Relaxed structures: Cu2ZnSnS4

Biaxial strain was applied to Cu2ZnSnS4 in the (010) plane. Positive strain is tensile. The atoms and the rest of the lattice relaxed, so that the only stress is the imposed one.

Cu2ZnSnS4 (Pmn21), relaxed in HSE06 (VASP):
{"group": "Pmn2_1", "cell": {"a": 7.652, "b": 6.668, "c": 6.33}, "sites": [["Cu", "4b", 0.2496, 0.1702, 0.4988], ["S", "2a", 0, 0.33, 0.6215], ["S", "2a", 0, 0.6749, 0.1317], ["S", "4b", 0.2457, 0.8418, 0.6322], ["Sn", "2a", 0, 0.335, 0.0036], ["Zn", "2a", 0, 0.6642, 0.5046]]}

Cu2ZnSnS4 (Pmn21), -2.4% biaxial strain in the (010) plane, relaxed in HSE06 (VASP):
{"group": "Pmn2_1", "cell": {"a": 7.468, "b": 6.811, "c": 6.178}, "sites": [["Cu", "4b", 0.2497, 0.8305, 0.0008], ["S", "2a", 0, 0.3364, 0.6176], ["S", "2a", 0, 0.6674, 0.1304], ["S", "4b", 0.2443, 0.8482, 0.6301], ["Sn", "2a", 0, 0.3333, 0.0059], ["Zn", "2a", 0, 0.6644, 0.5079]]}

Cu2ZnSnS4 (Pmn21), -2.4% biaxial strain in the (010) plane, relaxed in PBEsol (GPAW):
{"group": "Pmn2_1", "cell": {"a": 7.389, "b": 6.724, "c": 6.116}, "sites": [["Cu", "4b", 0.2498, 0.1684, 0.5008], ["S", "2a", 0, 0.3352, 0.6102], ["S", "2a", 0, 0.6775, 0.1307], ["S", "4b", 0.2409, 0.853, 0.6339], ["Sn", "2a", 0, 0.335, 0.0061], ["Zn", "2a", 0, 0.6658, 0.5072]]}

Cu2ZnSnS4 (Pmn21), -2.4% biaxial strain in the (010) plane, relaxed in r2SCAN (VASP):
{"group": "Pmn2_1", "cell": {"a": 7.425, "b": 6.76, "c": 6.153}, "sites": [["Cu", "4b", 0.2498, 0.167, 0.5009], ["S", "2a", 0, 0.3354, 0.6125], ["S", "2a", 0, 0.675, 0.1302], ["S", "4b", 0.2423, 0.8506, 0.6334], ["Sn", "2a", 0, 0.335, 0.0054], ["Zn", "2a", 0, 0.6659, 0.5067]]}

Cu2ZnSnS4 (Pmn21), -1.2% biaxial strain in the (010) plane, relaxed in HSE06 (VASP):
{"group": "Pmn2_1", "cell": {"a": 7.559, "b": 6.736, "c": 6.254}, "sites": [["Cu", "4b", 0.2499, 0.1698, 0.4997], ["S", "2a", 0, 0.3331, 0.6196], ["S", "2a", 0, 0.6714, 0.131], ["S", "4b", 0.245, 0.8449, 0.6313], ["Sn", "2a", 0, 0.3342, 0.0048], ["Zn", "2a", 0, 0.6642, 0.506]]}

Cu2ZnSnS4 (Pmn21), -1.2% biaxial strain in the (010) plane, relaxed in PBEsol (GPAW):
{"group": "Pmn2_1", "cell": {"a": 7.48, "b": 6.646, "c": 6.192}, "sites": [["Cu", "4b", 0.2496, 0.1682, 0.4999], ["S", "2a", 0, 0.3314, 0.6117], ["S", "2a", 0, 0.6818, 0.1313], ["S", "4b", 0.2414, 0.8492, 0.6355], ["Sn", "2a", 0, 0.336, 0.0045], ["Zn", "2a", 0, 0.6655, 0.5052]]}

Cu2ZnSnS4 (Pmn21), -1.2% biaxial strain in the (010) plane, relaxed in r2SCAN (VASP):
{"group": "Pmn2_1", "cell": {"a": 7.516, "b": 6.684, "c": 6.228}, "sites": [["Cu", "4b", 0.2495, 0.1671, 0.4999], ["S", "2a", 0, 0.3322, 0.6142], ["S", "2a", 0, 0.679, 0.131], ["S", "4b", 0.2429, 0.8472, 0.6348], ["Sn", "2a", 0, 0.336, 0.004], ["Zn", "2a", 0, 0.6662, 0.5049]]}

Cu2ZnSnS4 (Pmn21), +1.2% biaxial strain in the (010) plane, relaxed in HSE06 (VASP):
{"group": "Pmn2_1", "cell": {"a": 7.743, "b": 6.607, "c": 6.406}, "sites": [["Cu", "4b", 0.2493, 0.1706, 0.4981], ["S", "2a", 0, 0.3273, 0.6236], ["S", "2a", 0, 0.6781, 0.1321], ["S", "4b", 0.2464, 0.8388, 0.6328], ["Sn", "2a", 0, 0.3357, 0.0027], ["Zn", "2a", 0, 0.6639, 0.5031]]}

Cu2ZnSnS4 (Pmn21), +1.2% biaxial strain in the (010) plane, relaxed in PBEsol (GPAW):
{"group": "Pmn2_1", "cell": {"a": 7.662, "b": 6.501, "c": 6.342}, "sites": [["Cu", "4b", 0.2492, 0.1692, 0.4982], ["S", "2a", 0, 0.3248, 0.6145], ["S", "2a", 0, 0.689, 0.1325], ["S", "4b", 0.2424, 0.843, 0.6381], ["Sn", "2a", 0, 0.3369, 0.0018], ["Zn", "2a", 0, 0.6658, 0.502]]}

Cu2ZnSnS4 (Pmn21), +1.2% biaxial strain in the (010) plane, relaxed in r2SCAN (VASP):
{"group": "Pmn2_1", "cell": {"a": 7.699, "b": 6.545, "c": 6.38}, "sites": [["Cu", "4b", 0.2483, 0.169, 0.4982], ["S", "2a", 0, 0.3266, 0.6176], ["S", "2a", 0, 0.6855, 0.1319], ["S", "4b", 0.2439, 0.8415, 0.637], ["Sn", "2a", 0, 0.3365, 0.0019], ["Zn", "2a", 0, 0.6667, 0.5015]]}

Cu2ZnSnS4 (Pmn21), +2.4% biaxial strain in the (010) plane, relaxed in HSE06 (VASP):
{"group": "Pmn2_1", "cell": {"a": 7.835, "b": 6.546, "c": 6.482}, "sites": [["Cu", "4b", 0.249, 0.171, 0.4977], ["S", "2a", 0, 0.3246, 0.6255], ["S", "2a", 0, 0.6809, 0.1324], ["S", "4b", 0.2471, 0.836, 0.6333], ["Sn", "2a", 0, 0.3359, 0.0018], ["Zn", "2a", 0, 0.6636, 0.5016]]}

Cu2ZnSnS4 (Pmn21), +2.4% biaxial strain in the (010) plane, relaxed in PBEsol (GPAW):
{"group": "Pmn2_1", "cell": {"a": 7.753, "b": 6.434, "c": 6.417}, "sites": [["Cu", "4b", 0.249, 0.1698, 0.4976], ["S", "2a", 0, 0.322, 0.6156], ["S", "2a", 0, 0.6921, 0.1329], ["S", "4b", 0.2428, 0.8402, 0.6393], ["Sn", "2a", 0, 0.3368, 0.0007], ["Zn", "2a", 0, 0.6662, 0.5005]]}

Cu2ZnSnS4 (Pmn21), +2.4% biaxial strain in the (010) plane, relaxed in r2SCAN (VASP):
{"group": "Pmn2_1", "cell": {"a": 7.79, "b": 6.482, "c": 6.455}, "sites": [["Cu", "4b", 0.2483, 0.1701, 0.4971], ["S", "2a", 0, 0.3234, 0.6193], ["S", "2a", 0, 0.688, 0.1327], ["S", "4b", 0.2443, 0.8389, 0.6377], ["Sn", "2a", 0, 0.3363, 0.0012], ["Zn", "2a", 0, 0.6661, 0.5007]]}

Cu2ZnSnS4 (Pmn21), +2.4% biaxial strain in the (010) plane, other dimensions held, relaxed in HSE06 (VASP):
{"group": "Pmn2_1", "cell": {"a": 7.835, "b": 6.669, "c": 6.482}, "sites": [["Cu", "4b", 0.2491, 0.1705, 0.4987], ["S", "2a", 0, 0.3275, 0.6252], ["S", "2a", 0, 0.6765, 0.1318], ["S", "4b", 0.2473, 0.8374, 0.6318], ["Sn", "2a", 0, 0.3357, 0.0025], ["Zn", "2a", 0, 0.6633, 0.5029]]}

Cu2ZnSnS4 (Pmn21), +2.4% biaxial strain in the (010) plane, other dimensions held, relaxed in PBEsol (GPAW):
{"group": "Pmn2_1", "cell": {"a": 7.753, "b": 6.571, "c": 6.417}, "sites": [["Cu", "4b", 0.2491, 0.169, 0.4988], ["S", "2a", 0, 0.325, 0.6149], ["S", "2a", 0, 0.6879, 0.1316], ["S", "4b", 0.243, 0.8425, 0.6378], ["Sn", "2a", 0, 0.3365, 0.0017], ["Zn", "2a", 0, 0.666, 0.5019]]}

Cu2ZnSnS4 (Pmn21), +2.4% biaxial strain in the (010) plane, other dimensions held, relaxed in r2SCAN (VASP):
{"group": "Pmn2_1", "cell": {"a": 7.79, "b": 6.613, "c": 6.455}, "sites": [["Cu", "4b", 0.2483, 0.1681, 0.4988], ["S", "2a", 0, 0.3266, 0.6184], ["S", "2a", 0, 0.6843, 0.1314], ["S", "4b", 0.2448, 0.8405, 0.6363], ["Sn", "2a", 0, 0.3366, 0.0016], ["Zn", "2a", 0, 0.6667, 0.5017]]}
